Relaxed structures: Zn3BPO7

In Zn3BPO7, one Zn atom in 12 (site 1 of 3) was replaced by Fe or Cd. All runs used one cell of 48 atoms, in which the atoms and the lattice relaxed.

Zn3BPO7 (Cm), relaxed in HSE06:
{"group": "Cm", "cell": {"a": 9.757, "b": 12.847, "c": 4.914, "beta": 119.87}, "sites": [["B", "4b", 0.1416, 0.2122, 0.6411], ["O", "2a", 0.1724, 0, 0.258], ["O", "2a", 0.3588, 0.5, 0.0636], ["O", "2a", 0.431, 0, 0.7599], ["O", "2a", 0.4472, 0.5, 0.6438], ["O", "4b", 0.0133, 0.2059, 0.342], ["O", "4b", 0.1173, 0.2181, 0.8944], ["O", "4b", 0.2078, 0.4002, 0.2659], ["O", "4b", 0.2922, 0.2166, 0.6846], ["O", "4b", 0.4029, 0.0988, 0.3006], ["P", "2a", 0.3049, 0.5, 0.3086], ["P", "2a", 0.3521, 0, 0.399], ["Zn", "4b", 0.0034, 0.1087, 0.0076], ["Zn", "4b", 0.3101, 0.2514, 0.3096], ["Zn", "4b", 0.4789, 0.1348, 0.0027]]}

Zn3BPO7 (Cm), relaxed in r2SCAN+rVV10:
{"group": "Cm", "cell": {"a": 9.696, "b": 12.671, "c": 4.87, "beta": 119.9}, "sites": [["B", "4b", 0.1409, 0.2137, 0.6394], ["O", "2a", 0.1701, 0, 0.267], ["O", "2a", 0.3509, 0.5, 0.0442], ["O", "2a", 0.4346, 0, 0.7688], ["O", "2a", 0.4571, 0.5, 0.6399], ["O", "4b", 0.0126, 0.2062, 0.3362], ["O", "4b", 0.1137, 0.2213, 0.8921], ["O", "4b", 0.2109, 0.3992, 0.2789], ["O", "4b", 0.2932, 0.2185, 0.6886], ["O", "4b", 0.4013, 0.1, 0.2995], ["P", "2a", 0.3069, 0.5, 0.3081], ["P", "2a", 0.3511, 0, 0.403], ["Zn", "4b", 0.3104, 0.2504, 0.3098], ["Zn", "4b", 0.4827, 0.138, 0.0068], ["Zn", "4b", 0.4998, 0.3909, 0.9982]]}

Fe substituting for Zn (site 1 of 3) in Zn3BPO7 (Cm), 1 in 12, spin-polarized, relaxed in HSE06:
48
Lattice="2.4017 -6.4435 4.2859 2.4592 6.4203 4.2185 -9.7683 -0.0439 0.0472" pbc="T T T"
O -4.723 -0.042 1.053
O -0.371 -0.004 1.518
P -4.897 -0.044 2.588
O -1.769 -2.637 2.814
O -1.73 2.687 2.791
O -6.614 3.741 2.815
O -6.659 -3.812 2.872
P 0.212 -0.003 2.939
Zn 0.183 3.198 2.896
Zn -4.738 -3.292 2.978
Zn 0.126 -3.201 2.962
O -5.651 -1.315 2.977
O -5.662 1.225 2.965
Zn -4.71 3.176 2.96
O 1.043 -1.29 3.128
O 1.061 1.278 3.106
O -3.52 -0.033 3.245
O -0.907 0.013 3.993
Zn -2.167 4.667 4.213
Zn 2.421 5.03 4.191
Zn -7.377 -5.079 4.294
Zn -2.253 -4.757 4.306
Zn -7.109 -1.786 4.258
Zn -2.498 -1.435 4.269
Fe -2.385 1.412 4.315
Zn -7.107 1.669 4.262
O 0.991 -3.647 4.719
O -3.878 -2.861 4.743
O -3.878 2.71 4.736
O 1.025 3.628 4.676
O 2.527 -0.012 5.256
O -1.223 -3.666 5.63
O -6.095 -2.84 5.637
O -6.092 2.72 5.632
O -1.192 3.547 5.574
B 0.143 -3.708 5.806
B -4.731 -2.785 5.825
O -2.791 -0.106 5.829
B -4.73 2.665 5.816
B 0.174 3.669 5.761
P 2.401 -0.007 6.793
O 1.665 -1.276 7.213
O 1.65 1.258 7.205
P -2.244 -0.079 7.262
O 3.805 -0.004 7.403
O -1.4 1.205 7.431
O -1.412 -1.362 7.481
O -3.383 -0.054 8.291

Fe substituting for Zn (site 1 of 3) in Zn3BPO7 (Cm), 1 in 12, spin-polarized, relaxed in PBEsol:
48
Lattice="2.3828 -6.3849 4.2707 2.4661 6.3717 4.2035 -9.7407 -0.0634 0.0449" pbc="T T T"
O -4.714 -0.038 1.027
O -0.423 -0.012 1.507
P -4.883 -0.05 2.574
O -1.759 -2.608 2.817
O -1.72 2.654 2.801
O -6.579 3.7 2.812
O -6.647 -3.792 2.88
Zn -4.73 -3.279 2.949
P 0.2 -0.001 2.927
Zn 0.187 3.177 2.882
Zn 0.123 -3.181 2.957
O -5.642 -1.334 2.958
O -5.655 1.225 2.96
Zn -4.686 3.127 2.954
O 1.043 -1.295 3.101
O 1.069 1.283 3.057
O -3.493 -0.04 3.233
O -0.904 0.025 4.015
Zn -7.099 -1.805 4.236
Zn -7.11 1.676 4.245
Zn -2.149 4.616 4.195
Zn 2.429 4.988 4.185
Zn 2.383 -4.987 4.25
Zn -2.279 -4.684 4.291
Zn -2.49 -1.437 4.274
Fe -2.39 1.394 4.29
O 1 -3.6 4.707
O -3.855 -2.88 4.716
O -3.845 2.672 4.722
O 1.055 3.571 4.657
O 2.502 0.001 5.21
O -1.178 3.525 5.549
O -1.231 -3.618 5.604
O -6.085 -2.835 5.61
O -6.074 2.694 5.608
B 0.192 3.638 5.744
B 0.139 -3.671 5.792
B -4.716 -2.783 5.801
O -2.828 -0.119 5.803
B -4.71 2.631 5.802
P 2.403 0.003 6.761
O 1.666 -1.278 7.188
P -2.24 -0.087 7.235
O 1.647 1.273 7.19
O -1.396 -1.378 7.439
O 3.829 0.006 7.351
O -1.379 1.201 7.375
O -3.361 -0.061 8.305

Fe substituting for Zn (site 1 of 3) in Zn3BPO7 (Cm), 1 in 12, spin-polarized, relaxed in r2SCAN:
48
Lattice="2.3919 -6.3861 4.2653 2.4584 6.3669 4.1988 -9.7438 -0.0505 0.045" pbc="T T T"
O -4.704 -0.04 1.024
O -0.435 -0.004 1.519
P -4.873 -0.048 2.562
O -1.769 -2.615 2.816
O -1.729 2.67 2.794
O -6.599 3.699 2.816
O -6.65 -3.782 2.874
Zn 0.123 -3.18 2.948
P 0.198 -0.002 2.924
O -5.643 1.22 2.946
Zn -4.697 3.134 2.947
Zn 0.183 3.181 2.879
Zn -4.731 -3.264 2.957
O -5.633 -1.321 2.952
O 1.04 -1.288 3.082
O 1.059 1.277 3.055
O -3.492 -0.039 3.218
O -0.889 0.015 4.019
Zn -7.105 -1.801 4.222
Zn -7.107 1.684 4.224
Zn -2.162 4.605 4.18
Zn 2.424 4.986 4.191
Zn 2.39 -4.986 4.253
Zn -2.268 -4.684 4.274
Zn -2.484 -1.43 4.275
Fe -2.373 1.403 4.313
O 1.005 -3.591 4.703
O -3.852 -2.866 4.723
O -3.851 2.692 4.718
O 1.045 3.573 4.659
O 2.517 -0.006 5.203
O -1.183 3.503 5.538
O -1.222 -3.613 5.592
O -6.08 -2.831 5.598
O -6.075 2.704 5.595
B 0.181 3.628 5.739
B 0.144 -3.66 5.783
B -4.717 -2.777 5.799
O -2.841 -0.113 5.815
B -4.715 2.643 5.793
P 2.41 -0.001 6.746
O 1.673 -1.271 7.175
P -2.249 -0.083 7.235
O 1.655 1.263 7.17
O 3.825 0.002 7.343
O -1.406 -1.365 7.427
O -1.393 1.199 7.372
O -3.36 -0.057 8.303

Fe substituting for Zn (site 1 of 3) in Zn3BPO7 (Cm), 1 in 12, spin-polarized, relaxed in r2SCAN+rVV10:
48
Lattice="2.3875 -6.3505 4.2407 2.4449 6.3335 4.1827 -9.7129 -0.0434 0.0476" pbc="T T T"
O -4.673 -0.036 1.004
O -0.482 -0.001 1.523
P -4.846 -0.043 2.542
O -1.769 -2.604 2.812
O -1.732 2.659 2.792
O -6.588 3.681 2.819
O -6.633 -3.756 2.869
Zn -4.717 -3.238 2.946
Zn 0.123 -3.164 2.927
O -5.61 -1.314 2.929
P 0.185 -0.002 2.913
O -5.622 1.223 2.922
Zn -4.686 3.12 2.935
Zn 0.177 3.169 2.867
O 1.036 -1.283 3.041
O 1.05 1.275 3.022
O -3.466 -0.033 3.2
O -0.874 0.01 4.038
Zn 2.387 -4.956 4.249
Zn -2.259 -4.64 4.241
Zn -7.09 -1.796 4.192
Zn -7.091 1.697 4.192
Zn -2.165 4.571 4.158
Zn 2.416 4.958 4.193
Zn -2.466 -1.42 4.276
Fe -2.36 1.402 4.317
O 1.045 3.543 4.644
O 1.012 -3.553 4.681
O -3.831 -2.851 4.706
O -3.833 2.695 4.702
O 2.511 -0.004 5.159
O -1.186 3.468 5.508
O -1.218 -3.568 5.553
O -6.062 -2.818 5.565
O -6.06 2.708 5.562
B 0.175 3.599 5.718
B 0.144 -3.625 5.755
B -4.702 -2.761 5.775
O -2.875 -0.101 5.804
B -4.703 2.641 5.77
P 2.41 0.002 6.701
O 1.671 -1.266 7.133
O 1.653 1.263 7.127
P -2.254 -0.074 7.213
O 3.827 0.004 7.295
O -1.394 1.204 7.333
O -1.405 -1.354 7.38
O -3.342 -0.051 8.307

Cd substituting for Zn (site 1 of 3) in Zn3BPO7 (Cm), 1 in 12, relaxed in PBEsol:
48
Lattice="2.4403 -6.4565 4.2971 2.3963 6.3893 4.2213 -9.7134 0.0334 0.0437" pbc="T T T"
O -4.808 0.024 1.047
O -0.413 0.016 1.528
P -4.837 -0.009 2.607
O -1.705 2.717 2.735
O -1.75 -2.66 2.815
O -6.602 3.784 2.819
O -6.602 -3.762 2.873
Zn 0.133 -3.212 2.942
P 0.246 -0.05 2.932
Zn -4.704 3.223 2.939
Zn 0.179 3.206 2.894
Zn -4.708 -3.205 3.008
O -5.592 -1.28 3.044
O 1.136 -1.324 2.993
O -3.397 -0.044 3.134
O -5.559 1.275 3.068
O 1.062 1.267 3.129
O -0.799 -0.156 4.071
Zn 2.374 5.006 4.195
Zn 2.405 -5.041 4.265
Zn -2.246 -4.71 4.297
Zn -7.098 -1.779 4.279
Zn -2.446 -1.425 4.254
Zn -7.07 1.666 4.285
Zn -2.268 4.689 4.261
Cd -2.255 1.507 4.481
O 1.031 -3.598 4.676
O -3.805 -2.866 4.749
O -3.903 2.979 4.749
O 0.993 3.617 4.67
O 2.458 -0.089 5.277
O -1.193 -3.645 5.617
O -6.039 -2.814 5.634
O -6.115 2.735 5.636
O -1.239 3.534 5.571
B 0.181 -3.681 5.778
B -4.67 -2.762 5.834
O -2.903 -0.149 5.847
B -4.747 2.771 5.82
B 0.141 3.65 5.756
P 2.373 -0.05 6.832
O 1.621 1.23 7.237
O 1.652 -1.318 7.307
P -2.26 -0.073 7.256
O -1.419 1.242 7.343
O -1.373 -1.331 7.418
O 3.811 -0.035 7.402
O -3.351 -0.035 8.356
